Relaxed structures: ZrO2

Films of ZrO2 with (001) faces were cut to different thicknesses. Each has the bulk's composition, and bare surfaces. The in-plane lattice was held at the bulk's, and all atoms relaxed.

The (001) surface of ZrO2 (Pnma), 4.8 Å film, relaxed in PBEsol:
6
Lattice="6.4897 0 0 0 4.0053 0 0 0 16.2645" pbc="T T F"
O 3.262 1.001 6.46
Zr 3.262 3.004 7.055
O 1.64 3.004 8.133
O 4.885 3.004 8.132
Zr 0.017 3.004 9.21
O 0.017 1.001 9.805

The (001) surface of ZrO2 (Pnma), 9.7 Å film, relaxed in PBEsol:
12
Lattice="6.4897 0 0 0 4.0053 0 0 0 21.1035" pbc="T T F"
O 3.25 1.001 6.468
Zr 3.251 3.004 7.066
O 1.669 3.004 8.186
O 4.837 3.004 8.18
Zr 0.006 3.004 9.22
O 0.006 1.001 9.77
O 6.484 3.004 11.333
Zr 6.484 1.001 11.884
O 1.653 1.001 12.924
O 4.82 1.001 12.917
Zr 3.239 1.001 14.038
O 3.24 3.004 14.636

The (001) surface of ZrO2 (Pnma), 14.5 Å film, relaxed in PBEsol:
18
Lattice="6.4897 0 0 0 4.0053 0 0 0 25.9426" pbc="T T F"
O 3.254 1.001 6.468
Zr 3.255 3.004 7.066
O 1.675 3.004 8.189
O 4.839 3.004 8.183
Zr 0.01 3.004 9.22
O 0.011 1.001 9.768
O 6.487 3.004 11.337
Zr 6.487 1.001 11.891
O 1.615 1.001 12.978
O 4.86 1.001 12.965
Zr 3.242 1.001 14.051
O 3.242 3.004 14.606
O 3.256 1.001 16.175
Zr 3.255 3.004 16.722
O 1.594 3.004 17.76
O 4.92 3.004 17.754
Zr 0.01 3.004 18.876
O 0.009 1.001 19.474

The (001) surface of ZrO2 (Pnma), 19.4 Å film, relaxed in PBEsol:
24
Lattice="6.4897 0 0 0 4.0053 0 0 0 30.7817" pbc="T T F"
O 3.25 1.001 6.468
Zr 3.251 3.004 7.066
O 1.672 3.004 8.189
O 4.835 3.004 8.183
Zr 0.006 3.004 9.221
O 0.007 1.001 9.768
O 6.484 3.004 11.337
Zr 6.485 1.001 11.892
O 1.612 1.001 12.978
O 4.861 1.001 12.97
Zr 3.24 1.001 14.052
O 3.238 3.004 14.604
O 3.251 1.001 16.178
Zr 3.25 3.004 16.73
O 1.629 3.004 17.812
O 4.877 3.004 17.804
Zr 0.005 3.004 18.89
O 0.006 1.001 19.445
O 6.482 3.004 21.014
Zr 6.483 1.001 21.561
O 1.654 1.001 22.599
O 4.818 1.001 22.593
Zr 3.238 1.001 23.715
O 3.239 3.004 24.313
